Relaxed structures: TiV5W2

In TiV5W2, one Ti atom in 4 was replaced by Hf or Ta. All runs used one cell of 32 atoms, in which the atoms and the lattice relaxed.

TiV5W2 (I4/mmm), relaxed in r2SCAN+D3(BJ)-ATM:
{"group": "I4/mmm", "cell": {"a": 6.1, "c": 6.085}, "sites": [["Ti", "2a", 0, 0, 0], ["V", "2b", 0, 0, 0.5], ["V", "8f", 0.25, 0.25, 0.25], ["W", "4c", 0, 0.5, 0]]}

TiV5W2 (I4/mmm), relaxed in HSE06:
{"group": "I4/mmm", "cell": {"a": 6.11, "c": 6.065}, "sites": [["Ti", "2a", 0, 0, 0], ["V", "2b", 0, 0, 0.5], ["V", "8f", 0.25, 0.25, 0.25], ["W", "4c", 0, 0.5, 0]]}

TiV5W2 (I4/mmm), relaxed in HISS:
{"group": "I4/mmm", "cell": {"a": 6.124, "c": 6.026}, "sites": [["Ti", "2a", 0, 0, 0], ["V", "2b", 0, 0, 0.5], ["V", "8f", 0.25, 0.25, 0.25], ["W", "4c", 0, 0.5, 0]]}

Hf substituting for Ti in TiV5W2 (I4/mmm), 1 in 4, relaxed in r2SCAN:
{"group": "I4/mmm", "cell": {"a": 8.685, "c": 12.238}, "sites": [["Hf", "2a", 0, 0, 0], ["Ti", "2b", 0, 0, 0.5], ["Ti", "4d", 0, 0.5, 0.25], ["V", "4c", 0, 0.5, 0], ["V", "4e", 0, 0, 0.253], ["V", "16n", 0, 0.2492, 0.3752], ["V", "16n", 0, 0.2544, 0.1267], ["W", "8f", 0.25, 0.25, 0.25], ["W", "8h", 0.2483, 0.2483, 0.5]]}

Hf substituting for Ti in TiV5W2 (I4/mmm), 1 in 4, relaxed in PBEsol:
{"group": "I4/mmm", "cell": {"a": 8.623, "c": 12.142}, "sites": [["Hf", "2a", 0, 0, 0], ["Ti", "2b", 0, 0, 0.5], ["Ti", "4d", 0, 0.5, 0.25], ["V", "4c", 0, 0.5, 0], ["V", "4e", 0, 0, 0.2529], ["V", "16n", 0, 0.2492, 0.3751], ["V", "16n", 0, 0.2545, 0.1266], ["W", "8f", 0.25, 0.25, 0.25], ["W", "8h", 0.2482, 0.2482, 0.5]]}

Hf substituting for Ti in TiV5W2 (I4/mmm), 1 in 4, relaxed in r2SCAN+D3(BJ)-ATM:
{"group": "I4/mmm", "cell": {"a": 8.657, "c": 12.199}, "sites": [["Hf", "2a", 0, 0, 0], ["Ti", "2b", 0, 0, 0.5], ["Ti", "4d", 0, 0.5, 0.25], ["V", "4c", 0, 0.5, 0], ["V", "4e", 0, 0, 0.253], ["V", "16n", 0, 0.2492, 0.3752], ["V", "16n", 0, 0.2544, 0.1267], ["W", "8f", 0.25, 0.25, 0.25], ["W", "8h", 0.2483, 0.2483, 0.5]]}

Hf substituting for Ti in TiV5W2 (I4/mmm), 1 in 4, relaxed in HSE06:
{"group": "I4/mmm", "cell": {"a": 8.683, "c": 12.132}, "sites": [["Hf", "2a", 0, 0, 0], ["Ti", "2b", 0, 0, 0.5], ["Ti", "4d", 0, 0.5, 0.25], ["V", "4c", 0, 0.5, 0], ["V", "4e", 0, 0, 0.2581], ["V", "16n", 0, 0.2482, 0.3747], ["V", "16n", 0, 0.2558, 0.1265], ["W", "8f", 0.25, 0.25, 0.25], ["W", "8h", 0.248, 0.248, 0.5]]}

Hf substituting for Ti in TiV5W2 (I4/mmm), 1 in 4, relaxed in HISS:
{"group": "I4/mmm", "cell": {"a": 8.73, "c": 11.994}, "sites": [["Hf", "2a", 0, 0, 0], ["Ti", "2b", 0, 0, 0.5], ["Ti", "4d", 0, 0.5, 0.25], ["V", "4c", 0, 0.5, 0], ["V", "4e", 0, 0, 0.2636], ["V", "16n", 0, 0.2467, 0.3736], ["V", "16n", 0, 0.2573, 0.1237], ["W", "8f", 0.25, 0.25, 0.25], ["W", "8h", 0.2481, 0.2481, 0.5]]}

Ta substituting for Ti in TiV5W2 (I4/mmm), 1 in 4, relaxed in r2SCAN:
{"group": "I4/mmm", "cell": {"a": 8.663, "c": 12.227}, "sites": [["Ta", "2a", 0, 0, 0], ["Ti", "2b", 0, 0, 0.5], ["Ti", "4d", 0, 0.5, 0.25], ["V", "4c", 0, 0.5, 0], ["V", "4e", 0, 0, 0.2546], ["V", "16n", 0, 0.2499, 0.3754], ["V", "16n", 0, 0.2504, 0.1254], ["W", "8f", 0.25, 0.25, 0.25], ["W", "8h", 0.2482, 0.2482, 0.5]]}

Ta substituting for Ti in TiV5W2 (I4/mmm), 1 in 4, relaxed in PBEsol:
{"group": "I4/mmm", "cell": {"a": 8.603, "c": 12.132}, "sites": [["Ta", "2a", 0, 0, 0], ["Ti", "2b", 0, 0, 0.5], ["Ti", "4d", 0, 0.5, 0.25], ["V", "4c", 0, 0.5, 0], ["V", "4e", 0, 0, 0.2537], ["V", "16n", 0, 0.2499, 0.3753], ["V", "16n", 0, 0.2507, 0.1255], ["W", "8f", 0.25, 0.25, 0.25], ["W", "8h", 0.2484, 0.2484, 0.5]]}

Ta substituting for Ti in TiV5W2 (I4/mmm), 1 in 4, relaxed in r2SCAN+D3(BJ)-ATM:
{"group": "I4/mmm", "cell": {"a": 8.636, "c": 12.189}, "sites": [["Ta", "2a", 0, 0, 0], ["Ti", "2b", 0, 0, 0.5], ["Ti", "4d", 0, 0.5, 0.25], ["V", "4c", 0, 0.5, 0], ["V", "4e", 0, 0, 0.2546], ["V", "16n", 0, 0.2499, 0.3754], ["V", "16n", 0, 0.2505, 0.1255], ["W", "8f", 0.25, 0.25, 0.25], ["W", "8h", 0.2482, 0.2482, 0.5]]}

Ta substituting for Ti in TiV5W2 (I4/mmm), 1 in 4, relaxed in HSE06:
{"group": "I4/mmm", "cell": {"a": 8.643, "c": 12.157}, "sites": [["Ta", "2a", 0, 0, 0], ["Ti", "2b", 0, 0, 0.5], ["Ti", "4d", 0, 0.5, 0.25], ["V", "4c", 0, 0.5, 0], ["V", "4e", 0, 0, 0.261], ["V", "16n", 0, 0.2493, 0.3754], ["V", "16n", 0, 0.2505, 0.1259], ["W", "8f", 0.25, 0.25, 0.25], ["W", "8h", 0.2477, 0.2477, 0.5]]}

Ta substituting for Ti in TiV5W2 (I4/mmm), 1 in 4, relaxed in HISS:
{"group": "I4/mmm", "cell": {"a": 8.669, "c": 12.062}, "sites": [["Ta", "2a", 0, 0, 0], ["Ti", "2b", 0, 0, 0.5], ["Ti", "4d", 0, 0.5, 0.25], ["V", "4c", 0, 0.5, 0], ["V", "4e", 0, 0, 0.2669], ["V", "16n", 0, 0.2481, 0.3745], ["V", "16n", 0, 0.2513, 0.1251], ["W", "8f", 0.25, 0.25, 0.25], ["W", "8h", 0.2483, 0.2483, 0.5]]}
